Relaxed structures: CaCN2

In CaCN2, every Ca atom was replaced by Mg or Sn. Each began in the structure of CaCN2, and the atoms and the lattice relaxed within its symmetry.

MgCN2 (R-3m), relaxed in r2SCAN (VASP):
{"group": "R-3m", "cell": {"a": 3.255, "c": 14.127}, "sites": [["C", "3b", 0, 0, 0.5], ["Mg", "3a", 0, 0, 0], ["N", "6c", 0, 0, 0.4132]]}

SnCN2 (R-3m), unstable to distortion according to a learned potential, relaxed in PBEsol (VASP):
{"group": "R-3m", "cell": {"a": 3.816, "c": 15.114}, "sites": [["C", "3b", 0, 0, 0.5], ["N", "6c", 0, 0, 0.418], ["Sn", "3a", 0, 0, 0]]}

SnCN2 (R-3m), unstable to distortion according to a learned potential, relaxed in PBE (Quantum ESPRESSO):
{"group": "R-3m", "cell": {"a": 3.903, "c": 15.193}, "sites": [["C", "3b", 0, 0, 0.5], ["N", "6c", 0, 0, 0.4184], ["Sn", "3a", 0, 0, 0]]}
